Relaxed structures from a DFT study of B on Zn's site in ZnTe (F-43m)

They can include metastable forms and reference structures, such as a clean host or a free molecule. Learned potentials proposed many of the starting structures, and made any amorphous part.

A periodic cell (BTe27Zn26, charge +1), relaxed in r2SCAN+rVV10:
54
Lattice="9.1221 0 -9.1221 0 9.1221 -9.1221 9.1221 9.1221 0" pbc="T T T"
Te 10.468 10.463 -16.9
Te 16.867 16.868 -16.884
Te 13.675 13.675 -16.745
Zn 15.192 12.166 -15.21
Te 10.632 7.594 -13.679
Te 7.601 10.627 -13.673
Te 13.675 10.626 -13.69
Te 10.623 13.675 -13.69
Te 16.724 13.675 -13.693
Te 13.674 16.729 -13.691
Zn 12.158 12.166 -12.171
Zn 15.192 15.202 -12.172
Zn 9.117 9.113 -12.15
Te 7.589 7.585 -10.653
Te 13.663 7.595 -10.655
Te 10.637 10.634 -10.654
Te 10.628 4.562 -10.648
Te 4.569 10.626 -10.643
Te 7.596 13.659 -10.648
Te 13.674 13.675 -10.638
Te 16.881 10.472 -10.483
Te 10.483 16.867 -10.496
Zn 6.094 3.014 -9.088
Zn 3.01 6.098 -9.089
Zn 9.113 6.093 -9.13
Zn 6.091 9.113 -9.125
Zn 12.135 9.11 -9.135
Zn 9.111 12.139 -9.132
B 9.112 18.209 -9.132
Te 7.596 4.562 -7.613
Te 4.563 7.594 -7.609
Te 10.635 7.585 -7.608
Te 7.587 10.633 -7.606
Te 13.654 10.626 -7.621
Te 10.625 13.655 -7.616
Zn 6.089 0.049 -6.107
Zn 9.078 3.012 -6.112
Zn 0.029 6.099 -6.112
Zn 6.066 6.07 -6.081
Zn 12.159 6.077 -6.085
Zn 3.008 9.09 -6.112
Zn 9.107 9.111 -6.108
Zn 12.155 12.161 -6.089
Te 4.549 4.543 -4.572
Te 7.589 7.595 -4.578
Te 10.622 10.627 -4.59
Zn 6.067 3.042 -3.053
Zn 3.039 6.07 -3.056
Zn 3.013 0.048 -3.033
Zn 0.031 3.016 -3.03
Zn 9.081 6.106 -3.022
Zn 6.102 9.098 -3.018
Zn 3.008 3.012 -0.047
Zn 6.099 6.106 -0.043

A periodic cell (BTe27Zn26, charge -1), relaxed in r2SCAN+rVV10 with forces of up to 0.12 eV/Å left:
54
Lattice="9.1221 0 -9.1221 0 9.1221 -9.1221 9.1221 9.1221 0" pbc="T T T"
Zn 15.002 15.004 -18.002
Te 13.332 13.356 -16.86
Te 16.631 16.631 -16.846
Te 10.048 10.058 -16.517
Zn 15.051 12.229 -15.268
Zn 12.2 15.074 -15.264
Zn 12.149 9.149 -15.187
Zn 9.142 12.175 -15.194
Zn 18.133 15.285 -15.225
Zn 15.286 18.145 -15.235
Te 13.688 16.647 -13.754
Te 10.649 7.549 -13.65
Te 7.588 10.641 -13.656
Te 16.637 13.678 -13.743
Te 13.712 10.618 -13.607
Te 10.628 13.711 -13.601
Zn 12.269 18.223 -12.255
Zn 9.071 3.154 -12.212
Zn 6.078 6.088 -12.16
Zn 9.156 9.138 -12.166
Zn 6.171 12.238 -12.16
Zn 12.229 6.144 -12.138
Zn 12.182 12.176 -12.127
Zn 15.31 9.13 -12.037
Zn 9.127 15.318 -12.039
Te 10.616 4.656 -10.69
Te 7.611 7.612 -10.651
Te 4.67 10.628 -10.736
Te 13.747 7.581 -10.568
Te 10.658 10.641 -10.608
Te 7.599 13.746 -10.571
Te 13.71 13.69 -10.586
Te 17.004 10.604 -10.515
Te 10.648 16.998 -10.542
Zn 6.193 3.045 -9.064
Zn 3.045 6.186 -9.083
Zn 9.15 6.16 -9.099
Zn 12.223 9.149 -9.102
Zn 6.143 9.173 -9.118
Zn 9.155 12.217 -9.111
Te 7.655 4.623 -7.563
Te 10.689 7.63 -7.568
Te 4.607 7.671 -7.582
Te 7.619 10.7 -7.579
Te 13.749 10.653 -7.572
Te 10.652 13.754 -7.583
Zn 3.099 3.115 -6.109
Zn 9.185 9.211 -6.077
Zn 6.12 6.157 -6.046
Te 4.613 4.608 -4.553
Te 10.705 10.724 -4.557
Te 7.666 7.665 -4.541
Zn 2.3 2.289 -0.874
B 0.89 0.856 -0.541

A periodic cell (BTe27Zn26, charge -3), relaxed in r2SCAN+rVV10:
54
Lattice="9.1221 0 -9.1221 0 9.1221 -9.1221 9.1221 9.1221 0" pbc="T T T"
Zn 15.122 15.151 -17.989
Te 13.463 13.479 -16.878
Te 16.776 16.791 -16.882
Te 10.418 10.439 -16.597
Zn 9.061 6.229 -15.26
Zn 6.207 9.113 -15.298
Zn 15.091 12.28 -15.252
Zn 12.241 15.108 -15.267
Zn 12.144 9.255 -15.131
Zn 9.215 12.164 -15.143
Te 13.791 16.666 -13.806
Te 16.667 13.769 -13.749
Te 10.657 7.597 -13.617
Te 7.593 10.67 -13.628
Te 13.729 10.687 -13.599
Te 10.683 13.713 -13.618
Zn 3.291 9.001 -12.192
Zn 8.966 3.243 -12.111
Zn 6.096 6.123 -12.121
Zn 12.165 6.085 -12.078
Zn 9.143 9.162 -12.124
Zn 15.259 9.176 -12.069
Zn 6.096 12.201 -12.094
Zn 12.223 12.231 -12.084
Zn 9.149 15.241 -12.099
Te 10.633 16.837 -10.685
Te 10.638 4.566 -10.554
Te 7.631 7.62 -10.575
Te 13.712 7.598 -10.577
Te 16.915 10.526 -10.596
Te 4.613 10.618 -10.608
Te 10.664 10.681 -10.584
Te 7.595 13.725 -10.571
Te 13.733 13.733 -10.543
Zn 6.185 2.985 -9.135
Zn 3.026 6.201 -9.1
Zn 12.219 9.16 -9.074
Zn 9.151 12.249 -9.058
Zn 9.153 6.103 -9.035
Zn 6.121 9.172 -9.037
Te 13.703 10.711 -7.56
Te 7.623 4.569 -7.524
Te 10.676 7.644 -7.529
Te 4.575 7.662 -7.513
Te 7.645 10.695 -7.516
Te 10.685 13.743 -7.538
Zn 6.069 6.08 -6.024
Zn 9.154 9.159 -5.976
Zn 12.047 12.053 -5.982
Te 4.532 4.546 -4.521
Te 7.593 7.598 -4.511
Te 10.575 10.561 -4.293
B 9.948 9.856 -2.002
Zn 2.006 1.951 -0.783

A periodic cell (BTe27Zn26, charge -2, net moment 1 μB), relaxed in r2SCAN+rVV10:
54
Lattice="9.1221 0 -9.1221 0 9.1221 -9.1221 9.1221 9.1221 0" pbc="T T T"
Zn 15.127 15.148 -17.97
Te 13.466 13.477 -16.87
Te 16.783 16.784 -16.861
Te 10.422 10.444 -16.552
Zn 15.096 12.281 -15.251
Zn 12.247 15.106 -15.263
Zn 9.038 6.209 -15.223
Zn 6.212 9.071 -15.25
Zn 12.142 9.237 -15.102
Zn 9.217 12.157 -15.091
Te 13.766 16.655 -13.769
Te 16.691 13.712 -13.72
Te 10.653 7.579 -13.613
Te 7.585 10.66 -13.61
Te 13.735 10.683 -13.595
Te 10.684 13.729 -13.596
Zn 3.192 9.069 -12.262
Zn 9.074 3.129 -12.161
Zn 6.104 6.087 -12.133
Zn 12.174 6.093 -12.082
Zn 9.133 9.136 -12.125
Zn 15.246 9.142 -12.09
Zn 6.089 12.197 -12.093
Zn 12.199 12.199 -12.088
Te 10.628 16.839 -10.702
Te 10.635 4.557 -10.584
Te 7.615 7.599 -10.585
Te 13.728 7.582 -10.577
Te 4.57 10.61 -10.641
Te 16.861 10.559 -10.583
Te 10.655 10.656 -10.591
Te 7.58 13.737 -10.578
Te 13.719 13.71 -10.548
Zn 9.151 6.096 -9.056
Zn 3.034 6.195 -9.07
Zn 12.207 9.134 -9.094
Zn 6.097 9.164 -9.081
Zn 9.13 12.221 -9.096
Zn 6.164 3.042 -9.04
Te 7.609 10.692 -7.557
Te 13.718 10.653 -7.561
Te 10.639 13.75 -7.571
Te 7.652 4.57 -7.502
Te 10.676 7.621 -7.545
Te 4.562 7.675 -7.529
Zn 3.038 3.068 -6.089
Zn 6.073 6.108 -6.054
Zn 9.156 9.184 -6.046
Te 7.608 7.626 -4.552
Te 4.563 4.574 -4.526
Te 10.683 10.675 -4.522
Zn 9.107 6.121 -3.001
B 9.919 9.873 -1.633
Zn 2.09 2.059 -0.687

A periodic cell (BTe27Zn26, net moment 1 μB), relaxed in r2SCAN+rVV10 with forces of up to 0.11 eV/Å left:
54
Lattice="9.1221 0 -9.1221 0 9.1221 -9.1221 9.1221 9.1221 0" pbc="T T T"
Zn 15.228 15.241 -18.221
Te 10.478 10.497 -16.888
Te 16.797 16.86 -16.8
Te 13.667 13.658 -16.739
Zn 15.192 12.165 -15.199
Zn 12.159 15.189 -15.205
Zn 18.212 15.237 -15.233
Zn 15.196 18.22 -15.207
Te 10.627 7.594 -13.688
Te 7.587 10.631 -13.685
Te 13.676 10.61 -13.689
Te 10.626 13.659 -13.697
Te 16.725 13.658 -13.677
Te 13.678 16.691 -13.687
Zn 12.163 6.09 -12.169
Zn 9.116 9.13 -12.163
Zn 12.167 12.165 -12.173
Zn 15.2 15.191 -12.164
Zn 12.16 18.219 -12.166
Zn 9.145 15.242 -12.134
Te 4.561 10.632 -10.657
Te 10.638 4.563 -10.644
Te 7.595 7.595 -10.649
Te 13.679 7.595 -10.637
Te 10.638 10.639 -10.648
Te 7.602 13.692 -10.641
Te 13.688 13.659 -10.638
Te 10.567 16.86 -10.564
Te 16.867 10.517 -10.494
Zn 12.133 15.237 -9.151
Zn 6.107 3.013 -9.104
Zn 9.119 6.095 -9.124
Zn 6.082 9.13 -9.127
Zn 12.155 9.129 -9.122
Zn 9.117 12.166 -9.126
Te 7.6 4.564 -7.605
Te 4.558 7.593 -7.615
Te 10.641 7.593 -7.602
Te 7.597 10.64 -7.605
Te 13.674 10.633 -7.597
Te 10.63 13.69 -7.614
Zn 9.098 3.005 -6.115
Zn 6.075 6.09 -6.078
Zn 2.994 9.11 -6.129
Zn 9.121 9.129 -6.087
Zn 12.152 12.175 -6.089
Te 4.555 4.559 -4.566
Te 7.606 7.596 -4.561
Te 10.645 10.63 -4.566
Zn 0.015 3.011 -3.014
Zn 6.083 3.056 -3.04
Zn 6.12 9.117 -2.999
Zn 3.007 3.004 -0.024
B 9.106 9.091 -0.014

A periodic cell (BTe27Zn26, charge -2, net moment 1 μB), relaxed in r2SCAN+rVV10 with forces of up to 0.22 eV/Å left:
54
Lattice="9.1221 0 -9.1221 0 9.1221 -9.1221 9.1221 9.1221 0" pbc="T T T"
Zn 15.019 15.029 -18.008
Te 13.354 13.372 -16.871
Te 16.651 16.639 -16.846
Te 10.065 10.079 -16.522
Zn 15.062 12.236 -15.268
Zn 12.195 15.079 -15.272
Zn 15.284 18.169 -15.261
Zn 12.149 9.174 -15.219
Zn 18.141 15.279 -15.216
Te 13.704 16.649 -13.774
Te 10.666 7.562 -13.658
Te 7.616 10.651 -13.692
Te 16.657 13.664 -13.726
Te 13.694 10.634 -13.637
Te 10.605 13.735 -13.619
Zn 3.175 9.082 -12.234
Zn 9.161 9.148 -12.178
Zn 6.225 12.248 -12.177
Zn 12.178 12.206 -12.154
Zn 15.192 15.197 -12.17
Zn 12.233 6.154 -12.127
Zn 18.157 12.227 -12.145
Zn 15.316 9.242 -11.995
Zn 9.167 15.388 -12.009
Te 4.733 10.636 -10.763
Te 10.622 4.653 -10.694
Te 7.618 7.607 -10.666
Te 13.754 7.611 -10.571
Te 10.661 10.658 -10.617
Te 13.676 13.717 -10.608
Te 7.626 13.772 -10.574
Te 10.724 17 -10.498
Te 17.022 10.587 -10.424
Zn 15.234 12.11 -9.204
Zn 3.03 6.146 -9.121
Zn 9.125 6.125 -9.094
Zn 6.143 9.153 -9.11
Zn 12.211 9.153 -9.094
Zn 9.157 12.227 -9.102
Te 7.583 4.588 -7.613
Te 10.664 7.623 -7.573
Te 4.597 7.653 -7.59
Te 7.624 10.694 -7.578
Te 13.72 10.666 -7.56
Te 10.66 13.738 -7.555
Zn 3.078 3.091 -6.06
Zn 9.145 3.083 -6.13
Zn 6.132 6.157 -6.054
Zn 9.168 9.195 -6.05
Te 4.621 4.61 -4.542
Te 7.633 7.684 -4.508
Te 10.688 10.693 -4.51
Zn 2.376 2.295 -0.878
B 1.004 0.841 -0.551

A periodic cell (BTe27Zn26, charge -2, net moment 1 μB), relaxed in r2SCAN+rVV10 with forces of up to 0.13 eV/Å left:
54
Lattice="9.1221 0 -9.1221 0 9.1221 -9.1221 9.1221 9.1221 0" pbc="T T T"
Zn 12.161 12.144 -18.215
Zn 15.276 15.352 -18.159
Te 10.236 10.747 -17.111
Te 13.684 13.726 -16.725
Te 16.908 16.861 -16.684
Zn 6.098 9.103 -15.201
Zn 9.128 12.152 -15.188
Zn 15.047 12.099 -15.129
Zn 18.138 15.17 -15.093
Te 13.405 10.484 -13.928
Te 13.671 16.748 -13.67
Te 10.577 7.539 -13.566
Te 7.597 10.659 -13.641
Te 16.641 13.593 -13.646
Te 10.612 13.725 -13.647
Zn 12.208 12.1 -12.281
Zn 15.085 9.413 -12.244
Zn 15.182 15.205 -12.164
Zn 12.197 6.123 -12.079
Zn 3.021 9.095 -12.114
Zn 9.118 9.161 -12.1
Zn 18.154 12.131 -12.051
Zn 6.119 12.216 -12.102
Zn 9.175 15.35 -12.052
Te 13.698 13.599 -10.698
Te 10.652 4.575 -10.634
Te 7.6 7.589 -10.619
Te 13.724 7.676 -10.617
Te 16.739 10.517 -10.6
Te 4.585 10.652 -10.623
Te 10.656 10.68 -10.607
Te 7.632 13.75 -10.577
Te 10.662 16.855 -10.422
Zn 15.287 12.131 -9.187
Zn 12.254 15.167 -9.189
Zn 9.135 6.079 -9.084
Zn 6.121 9.157 -9.096
Zn 12.189 9.164 -9.081
Zn 9.154 12.213 -9.059
B 0.826 8.43 -8.275
Te 7.58 4.578 -7.566
Te 4.648 7.548 -7.629
Te 10.637 7.633 -7.576
Te 7.607 10.679 -7.553
Te 13.71 10.688 -7.566
Te 10.668 13.739 -7.546
Zn 2.247 8.24 -6.839
Zn 12.155 6.098 -6.057
Zn 3.053 3.074 -6.036
Zn 6.14 6.13 -6.015
Zn 9.133 9.161 -6.019
Te 4.585 4.595 -4.511
Te 7.596 7.679 -4.48
Te 10.652 10.683 -4.5

A periodic cell (BTe64Zn63, charge +1), relaxed in r2SCAN+rVV10:
128
Lattice="-12.1628 0 12.1628 0 12.1628 12.1628 -12.1628 12.1628 0" pbc="T T T"
Zn -3.005 3.007 0.035
Zn -9.157 9.158 0.036
Zn -3.01 0.047 3.009
Zn -6.088 3.049 3.047
Zn -0.033 3.005 3.005
Zn -9.115 6.075 3.047
Zn -3.047 6.087 3.049
Zn -6.075 9.113 3.049
Zn -12.127 9.159 3.005
Zn -9.157 12.13 3.005
Te -4.561 4.558 4.561
Te -7.601 7.596 4.562
Te -10.641 10.642 4.572
Te -13.677 13.68 4.573
Zn -9.115 3.049 6.074
Zn -3.047 3.049 6.088
Zn -6.081 6.079 6.081
Zn -15.202 9.127 6.079
Zn -9.114 9.114 6.087
Zn -3.048 9.114 6.077
Zn -12.16 12.163 6.103
Zn -9.123 15.205 6.081
Te -7.602 4.558 7.602
Te -10.648 7.597 7.601
Te -4.561 7.596 7.601
Te -13.685 10.638 7.603
Te -7.6 10.645 7.602
Te -16.725 13.676 7.6
Te -10.637 13.685 7.604
Te -13.676 16.722 7.602
Zn -6.075 3.049 9.115
Zn -15.202 6.082 9.124
Zn -9.114 6.088 9.115
Zn -3.048 6.076 9.115
Zn -18.246 9.127 9.124
Zn -12.162 9.125 9.124
Zn -6.085 9.115 9.115
Zn -15.202 12.164 9.124
Zn -9.124 12.162 9.124
Zn -12.164 15.201 9.124
Zn -6.08 15.205 9.123
Zn -9.125 18.246 9.124
Zn -9.153 0.047 9.152
Zn -12.127 3.01 9.154
Zn -0.036 9.161 9.159
Zn -3 12.133 9.162
Te -10.645 4.568 10.646
Te -13.686 7.601 10.639
Te -7.6 7.598 10.648
Te -16.722 10.637 10.64
Te -10.643 10.64 10.643
Te -4.569 10.645 10.643
Te -19.752 13.68 10.648
Te -13.682 13.679 10.644
Te -7.603 13.685 10.638
Te -16.724 16.722 10.649
Te -10.64 16.719 10.639
Te -13.681 19.752 10.645
Zn -9.157 3.006 12.127
Zn -3.003 9.161 12.127
Zn -12.163 6.103 12.162
Zn -15.202 9.124 12.164
Zn -9.124 9.125 12.162
Zn -18.223 12.162 12.165
Zn -12.163 12.162 12.162
Zn -6.103 12.163 12.159
Zn -15.201 15.201 12.161
Zn -9.126 15.201 12.163
Zn -18.243 18.247 12.171
Zn -12.163 18.224 12.162
B -12.161 24.312 12.163
Te -22.969 13.515 13.517
Te -13.524 22.966 13.525
Te -13.678 4.568 13.681
Te -16.724 7.596 13.678
Te -10.639 7.601 13.687
Te -19.753 10.642 13.684
Te -13.682 10.64 13.683
Te -7.603 10.638 13.686
Te -16.722 13.685 13.688
Te -10.644 13.679 13.682
Te -4.572 13.681 13.677
Te -19.796 16.69 13.677
Te -13.686 16.72 13.686
Te -7.601 16.721 13.677
Te -16.688 19.797 13.678
Te -10.644 19.752 13.682
Zn -9.124 6.081 15.201
Zn -12.164 9.125 15.202
Zn -6.079 9.127 15.201
Zn -15.202 12.162 15.201
Zn -9.125 12.164 15.201
Zn -18.245 15.204 15.202
Zn -12.163 15.201 15.2
Zn -15.202 18.246 15.2
Te -13.677 7.598 16.726
Te -16.724 10.644 16.726
Te -10.64 10.638 16.723
Te -19.796 13.675 16.692
Te -13.688 13.685 16.722
Te -7.6 13.675 16.725
Te -22.811 16.69 16.693
Te -16.724 16.723 16.724
Te -10.649 16.721 16.724
Te -19.767 19.766 16.722
Te -13.678 19.797 16.689
Te -16.69 22.81 16.69
Zn -9.125 9.127 18.246
Zn -18.243 12.171 18.245
Zn -12.167 12.163 18.223
Zn -15.203 15.204 18.245
Zn -24.317 18.247 18.245
Zn -12.171 18.247 18.242
Zn -18.245 18.252 18.243
Zn -18.244 24.317 18.244
Te -13.683 10.644 19.756
Te -16.69 13.675 19.798
Te -10.648 13.681 19.753
Te -19.763 16.725 19.764
Te -13.677 16.692 19.795
Te -22.811 19.797 19.8
Te -16.722 19.766 19.766
Te -19.797 22.81 19.798
Te -16.692 16.69 22.812
Te -19.799 19.797 22.811
Te -13.513 13.518 22.972
Te -22.962 22.965 22.964
Zn -18.245 18.246 24.317

A periodic cell (BTe64Zn63, charge -1), relaxed in r2SCAN+rVV10:
128
Lattice="-12.1628 0 12.1628 0 12.1628 12.1628 -12.1628 12.1628 0" pbc="T T T"
Zn -0.057 3.018 3.002
Zn -3.058 6.078 3.025
Zn -6.096 9.118 3.025
Zn -9.16 12.126 2.995
Te -4.579 4.545 4.529
Te -7.626 7.594 4.527
Te -10.678 10.579 4.54
Te -13.749 13.651 4.541
Zn -6.091 6.089 6.037
Zn -12.193 12.135 6.022
Zn -3.071 3.007 6.056
Zn -0.015 6.074 6.082
Zn -9.164 9.101 6.06
Zn -3.058 9.122 6.064
Zn -6.108 12.165 6.082
Zn -9.168 15.17 6.059
Te -7.609 4.559 7.547
Te -10.673 7.573 7.565
Te -4.575 7.595 7.578
Te -13.719 10.608 7.554
Te -7.627 10.613 7.582
Te -10.685 13.644 7.58
Te -16.752 13.658 7.563
Te -13.721 16.708 7.579
Zn -6.06 3.077 9.065
Zn -9.1 6.103 9.07
Zn -3.049 6.089 9.114
Zn -12.199 9.098 9.076
Zn -6.086 9.123 9.114
Zn -15.23 12.135 9.074
Zn -9.157 12.133 9.097
Zn -12.199 15.182 9.088
Zn -6.097 15.179 9.11
Zn -9.152 18.235 9.107
Zn -0.042 9.213 9.204
Zn -2.957 12.124 9.202
Te -10.695 4.637 10.543
Te -19.694 13.641 10.524
Te -13.719 7.577 10.604
Te -7.596 7.576 10.629
Te -16.751 10.617 10.603
Te -10.675 10.603 10.613
Te -4.551 10.603 10.648
Te -7.629 13.65 10.62
Te -13.721 13.657 10.61
Te -16.751 16.737 10.629
Te -10.679 16.702 10.616
Te -13.724 19.779 10.648
Zn -9.918 2.251 11.174
B -11.325 0.826 11.532
Zn -12.182 6.097 12.146
Zn -15.234 9.105 12.121
Zn -9.144 9.085 12.13
Zn -12.194 12.139 12.123
Zn -6.084 12.141 12.134
Zn -18.245 12.16 12.137
Zn -15.244 15.189 12.126
Zn -9.152 15.184 12.129
Zn -12.189 18.25 12.134
Zn -2.974 15.121 12.171
Zn -18.407 18.092 12.229
Zn -9.199 21.355 12.162
Zn -15.285 21.211 12.276
Te -20.014 16.494 13.498
Te -13.705 22.793 13.527
Te -13.716 10.62 13.65
Te -13.717 16.711 13.648
Te -7.628 16.709 13.642
Te -13.696 4.568 13.66
Te -16.748 7.587 13.659
Te -10.645 7.571 13.676
Te -19.763 10.642 13.657
Te -7.619 10.61 13.65
Te -4.553 13.637 13.666
Te -16.765 13.691 13.668
Te -10.674 13.656 13.651
Te -16.845 19.646 13.678
Te -10.692 19.785 13.66
Te -23.289 13.213 13.804
Zn -6.081 15.19 15.145
Zn -18.389 15.259 15.1
Zn -21.249 18.106 15.102
Zn -9.152 18.259 15.146
Zn -12.299 21.336 15.129
Zn -15.165 24.198 15.128
Zn -12.179 9.108 15.163
Zn -6.131 9.066 15.193
Zn -9.136 12.141 15.161
Zn -15.237 12.161 15.159
Zn -12.194 15.197 15.163
Zn -15.264 18.199 15.193
Te -13.695 7.595 16.709
Te -16.743 10.643 16.709
Te -10.665 10.629 16.691
Te -19.807 13.658 16.691
Te -13.708 13.667 16.69
Te -7.614 13.673 16.672
Te -22.841 16.69 16.694
Te -16.805 16.665 16.682
Te -10.66 16.718 16.672
Te -19.832 19.686 16.679
Te -13.729 19.735 16.679
Te -16.753 22.758 16.679
Zn -9.175 9.054 18.189
Zn -6.09 12.14 18.178
Zn -12.156 12.183 18.216
Zn -15.28 15.159 18.194
Zn -9.137 15.199 18.191
Zn -18.291 18.211 18.214
Zn -12.195 18.239 18.186
Zn -15.251 21.238 18.208
Te -13.68 10.647 19.734
Te -10.64 13.698 19.742
Te -13.762 16.72 19.667
Te -16.77 19.722 19.746
Te -19.768 22.731 19.656
Te -16.698 13.63 19.81
Te -19.8 16.69 19.756
Te -22.86 19.796 19.808
Zn -12.241 15.273 21.204
Zn -21.219 24.267 21.178
Zn -15.241 18.208 21.256
Zn -18.282 21.262 21.251
Te -16.705 16.656 22.806
Te -19.826 19.784 22.799
Te -13.452 13.608 22.882
Te -22.857 23.038 22.862
Zn -18.262 18.231 24.287

A periodic cell (BTe64Zn63, charge -2, net moment 1 μB), relaxed in r2SCAN+rVV10:
128
Lattice="-12.1628 0 12.1628 0 12.1628 12.1628 -12.1628 12.1628 0" pbc="T T T"
Zn -2.939 2.979 0.057
Zn -6.053 3.035 3.02
Zn -9.125 6.116 3.012
Zn -3.033 6.07 3.042
Zn -6.099 9.138 3.04
Zn -9.141 12.242 3.112
Zn -12.086 15.189 3.122
Te -4.56 4.558 4.574
Te -7.604 7.603 4.572
Te -10.647 10.607 4.585
Te -13.71 13.672 4.586
Zn -12.153 6.102 6.06
Zn -6.085 6.082 6.096
Zn -9.149 9.11 6.108
Zn -3.049 9.121 6.085
Zn -12.164 12.155 6.068
Zn -6.081 12.172 6.121
Zn -15.213 15.178 6.1
Zn -9.112 15.212 6.107
Zn -12.159 18.243 6.112
Te -7.607 4.546 7.599
Te -10.639 7.568 7.638
Te -4.564 7.598 7.619
Te -13.684 10.63 7.614
Te -7.604 10.624 7.628
Te -16.74 13.671 7.624
Te -10.645 13.676 7.615
Te -13.7 16.718 7.623
Zn -15.193 6.069 9.128
Zn -18.235 9.111 9.125
Zn -12.165 9.112 9.133
Zn -0.037 9.121 9.135
Zn -15.204 12.154 9.13
Zn -9.124 12.162 9.135
Zn -12.164 15.202 9.131
Zn -9.122 6.034 9.17
Zn -6.091 9.108 9.167
Zn -3.016 12.129 9.16
Zn -18.269 15.195 9.153
Zn -6.054 15.208 9.16
Zn -15.219 18.235 9.163
Zn -9.111 18.262 9.155
Te -19.777 13.636 10.624
Te -10.66 4.527 10.662
Te -13.676 7.584 10.661
Te -7.591 7.558 10.68
Te -16.727 10.635 10.655
Te -10.64 10.63 10.663
Te -4.546 10.601 10.676
Te -13.684 13.676 10.66
Te -7.594 13.675 10.66
Te -16.757 16.724 10.676
Te -10.644 16.724 10.657
Te -13.716 19.771 10.672
Zn -10.105 2.025 11.453
Zn -18.227 6.094 12.142
Zn -12.15 6.05 12.18
Zn -15.203 9.114 12.161
Zn -9.12 9.091 12.175
Zn -21.339 9.236 12.197
Zn -18.261 12.175 12.169
Zn -12.163 12.158 12.179
Zn -6.056 12.152 12.171
Zn -15.225 15.202 12.174
Zn -9.117 15.207 12.171
Zn -12.166 18.269 12.17
Zn -18.345 18.133 12.3
Zn -15.192 21.292 12.318
Te -19.946 16.534 13.546
Te -13.58 22.897 13.521
Te -13.641 4.544 13.742
Te -16.724 7.603 13.698
Te -10.63 7.573 13.707
Te -13.688 10.633 13.695
Te -7.589 10.62 13.689
Te -19.778 10.689 13.729
Te -16.747 13.695 13.704
Te -10.637 13.679 13.7
Te -4.529 13.653 13.7
Te -13.69 16.725 13.686
Te -7.586 16.733 13.675
Te -16.763 19.707 13.71
Te -10.666 19.804 13.689
Te -22.993 13.504 13.855
Zn -18.344 15.288 15.143
Zn -21.206 18.138 15.131
Zn -12.258 21.383 15.145
Zn -15.095 24.234 15.132
Zn -12.154 9.105 15.203
Zn -9.103 12.148 15.203
Zn -15.219 12.175 15.203
Zn -12.169 15.215 15.208
Zn -15.214 18.238 15.235
Zn -18.246 21.251 15.231
Te -13.681 7.593 16.739
Te -16.733 10.648 16.737
Te -10.638 10.632 16.721
Te -13.682 13.677 16.728
Te -7.572 13.677 16.703
Te -16.752 16.701 16.716
Te -10.627 16.738 16.702
Te -19.774 19.707 16.71
Te -13.675 19.775 16.711
Te -16.684 22.783 16.691
Te -19.725 13.708 16.775
Te -22.775 16.76 16.775
Zn -15.239 15.188 18.234
Zn -9.117 15.187 18.212
Zn -21.295 21.228 18.213
Zn -15.203 21.268 18.246
Zn -18.186 24.311 18.198
Zn -12.135 12.18 18.254
Zn -18.244 18.227 18.252
Te -13.683 10.639 19.747
Te -13.716 16.745 19.701
Te -19.7 22.731 19.663
Te -16.705 13.666 19.809
Te -10.612 13.69 19.752
Te -19.751 16.725 19.814
Te -16.72 19.744 19.777
Te -22.811 19.764 19.796
Zn -12.208 15.258 21.241
Zn -21.173 24.256 21.177
B -11.404 12.882 22.678
Te -22.865 22.891 22.723
Te -13.575 13.577 22.797
Te -16.661 16.688 22.848
Te -19.789 19.816 22.841
